Relaxed structures: CsHgCl3

One point defect at a time was put into CsHgCl3: Hg vacancy; Cs interstitial. The perfect cell has 40 atoms. Its lattice was held, and the atoms relaxed.

CsHgCl3 (Pm-3m), relaxed in PBEsol (VASP):
{"group": "Pm-3m", "cell": {"a": 5.278}, "sites": [["Cl", "3c", 0, 0.5, 0.5], ["Cs", "1a", 0, 0, 0], ["Hg", "1b", 0.5, 0.5, 0.5]]}

A neutral Hg vacancy in CsHgCl3 (Pm-3m), 40-atom cell, relaxed in PBEsol (VASP):
{"group": "Pm-3m", "cell": {"a": 10.556}, "sites": [["Cl", "6e", 0, 0, 0.2726], ["Cl", "6f", 0.2542, 0.5, 0.5], ["Cl", "12h", 0, 0.2587, 0.5], ["Cs", "8g", 0.2497, 0.2497, 0.2497], ["Hg", "1b", 0.5, 0.5, 0.5], ["Hg", "3c", 0, 0.5, 0.5], ["Hg", "3d", 0, 0, 0.5]]}

A neutral Cs interstitial in CsHgCl3 (Pm-3m), 40-atom cell, relaxed in PBEsol (VASP):
{"group": "P4/mmm", "cell": {"a": 10.556, "c": 10.556}, "sites": [["Cl", "4j", 0.2108, 0.2108, 0], ["Cl", "4k", 0.2681, 0.2681, 0.5], ["Cl", "8s", 0, 0.2692, 0.2849], ["Cl", "8t", 0.2525, 0.5, 0.2238], ["Cs", "1b", 0, 0, 0.5], ["Cs", "1c", 0.5, 0.5, 0], ["Cs", "1d", 0.5, 0.5, 0.5], ["Cs", "2e", 0, 0.5, 0.5], ["Cs", "2f", 0, 0.5, 0], ["Cs", "2g", 0, 0, 0.1529], ["Hg", "8r", 0.2528, 0.2528, 0.2493]]}
